Relaxed structures: InCu7O4

One point defect at a time was put into InCu7O4: In-on-Cu antisite (site 2 of 4); In interstitial. The perfect cell has 36 atoms. Its lattice was held, and the atoms relaxed.

A neutral In-on-Cu antisite (site 2 of 4) in InCu7O4 (C2/m), 36-atom cell, relaxed in r2SCAN:
36
Lattice="-6.3305 0 -0.5666 0.7898 0 9.0514 3.1653 8.9533 0.2833" pbc="T T T"
In -3.342 6.073 -0.294
In -0.062 8.793 0.086
Cu -2.617 3.392 0.309
O -4.305 3.101 1.041
O -1.315 0.025 1.18
O -1.333 6.117 1.308
Cu -4.266 1.59 2.093
Cu -4.328 4.584 2.124
Cu -1.229 1.519 2.217
Cu -1.236 4.62 2.35
Cu -1.217 7.543 2.395
Cu 1.985 7.583 2.661
O -4.318 0.083 3.164
O -1.176 3.017 3.284
O 2.016 6.092 3.759
Cu -2.861 2.982 4.055
Cu -2.809 5.803 4.277
Cu 0.312 2.979 4.376
Cu 0.344 5.831 4.538
Cu 0.383 8.854 4.487
Cu 3.485 8.901 4.777
O -4.52 2.911 4.877
O -1.301 5.515 5.358
O 1.846 8.835 5.618
Cu -4.508 1.29 5.818
Cu -1.354 7.143 6.222
In -1.708 1.801 6.52
Cu 1.855 4.428 6.514
Cu 1.903 7.293 6.628
Cu -0.842 4.567 6.92
O -1.352 8.713 7.11
O 1.991 5.811 7.7
O -0.255 3.859 8.542
In 1.512 2.596 8.839
Cu 0.668 5.957 8.985
Cu 3.856 8.865 9.122

A neutral In-on-Cu antisite (site 2 of 4) in InCu7O4 (C2/m), 36-atom cell, relaxed in PBEsol:
36
Lattice="-6.2487 0 -0.6158 0.8453 0 9.1019 3.1244 8.8614 0.3079" pbc="T T T"
In -3.33 5.995 -0.293
In -0.102 8.715 0.052
Cu -2.565 3.311 0.296
O -4.246 3.045 1.045
O -1.322 0.05 1.178
O -1.346 6.062 1.249
Cu -4.178 1.553 2.105
Cu -4.229 4.519 2.133
Cu -1.227 1.531 2.217
Cu -1.238 4.594 2.323
Cu -1.192 7.436 2.396
Cu 1.982 7.543 2.694
O -4.21 0.044 3.161
O -1.131 3.019 3.283
O 2.04 6.05 3.777
Cu -2.814 2.95 4.044
Cu -2.73 5.769 4.272
Cu 0.33 2.953 4.395
Cu 0.428 8.759 4.533
Cu 0.381 5.784 4.563
O -4.457 2.839 4.88
Cu 3.482 8.792 4.853
O -1.254 5.457 5.377
O 1.854 8.771 5.697
Cu -4.415 1.233 5.828
Cu -1.286 7.071 6.258
In -1.65 1.869 6.549
Cu 1.876 4.38 6.519
Cu 1.936 7.215 6.667
Cu -0.77 4.527 6.937
O -1.228 8.608 7.196
O 2.055 5.734 7.724
O -0.176 3.803 8.548
In 1.63 2.583 8.867
Cu 0.712 5.881 8.984
Cu 3.866 8.783 9.219

A neutral In interstitial in InCu7O4 (C2/m), 36-atom cell, relaxed in r2SCAN:
37
Lattice="-6.3305 0 -0.5666 0.7898 0 9.0514 3.1653 8.9533 0.2833" pbc="T T T"
In -3.165 6.133 -0.281
Cu -5.768 0.081 -0.25
In -2.625 0.473 0.017
O -1.415 4.521 0.78
O -5.064 3.146 0.947
Cu -2.452 2.951 1.388
O -0.71 0.055 1.648
Cu -4.493 1.779 2.072
In -0.821 7.494 2.068
Cu 1.797 4.51 2.628
Cu -0.793 5.014 2.614
Cu -0.85 1.586 2.66
Cu 2.387 7.457 2.865
O -4.153 0.303 3.185
O -1.089 3.221 3.505
O 2.209 5.889 3.814
Cu -5.786 0.241 4.059
Cu -2.784 3.156 4.218
Cu -2.69 0.256 4.332
Cu -2.571 6.138 4.261
Cu 0.387 3.171 4.622
Cu 0.502 6.079 4.575
O -4.413 3.15 5.1
O -1.143 0.136 5.389
O -1.134 6.363 5.454
Cu -4.167 1.653 6.241
Cu -1.479 1.731 6.274
Cu -1.453 4.795 6.356
Cu -0.912 7.794 6.594
Cu 1.969 4.691 6.732
Cu 1.94 7.624 6.788
O -1.77 3.256 7.272
O -3.767 0.257 7.418
O 2.014 6.161 7.871
In 0.261 2.795 8.518
Cu -3.168 3.222 8.507
Cu 0.609 5.489 8.85

A neutral In interstitial in InCu7O4 (C2/m), 36-atom cell, relaxed in PBEsol:
37
Lattice="-6.2487 0 -0.6158 0.8453 0 9.1019 3.1244 8.8614 0.3079" pbc="T T T"
Cu -5.711 0.06 -0.27
In -3.167 6.083 -0.283
In -2.544 0.449 -0.108
O -5.016 3.119 0.889
O -1.464 4.583 0.866
Cu -2.395 2.929 1.329
O -0.751 0.046 1.656
Cu -4.418 1.765 2.019
In -0.8 7.427 2.035
Cu -0.834 1.574 2.657
Cu 1.788 4.446 2.651
Cu -0.768 4.968 2.669
Cu 2.35 7.376 2.918
O -4.033 0.319 3.147
O -1.021 3.19 3.53
O 2.223 5.8 3.85
Cu -5.663 0.249 3.995
Cu -2.702 3.114 4.249
Cu -2.607 0.26 4.322
Cu -2.525 6.06 4.293
Cu 0.528 6.03 4.601
Cu 0.428 3.124 4.665
O -4.323 3.092 5.123
O -1.08 0.129 5.388
O -1.098 6.315 5.468
Cu -4.04 1.602 6.245
Cu -1.367 1.718 6.287
Cu -1.357 4.745 6.381
Cu -0.855 7.715 6.628
Cu 1.989 4.633 6.79
Cu 1.944 7.524 6.796
O -1.621 3.217 7.318
O -3.658 0.239 7.454
O 2.006 6.098 7.915
Cu -3.049 3.183 8.504
In 0.391 2.765 8.602
Cu 0.59 5.462 8.888
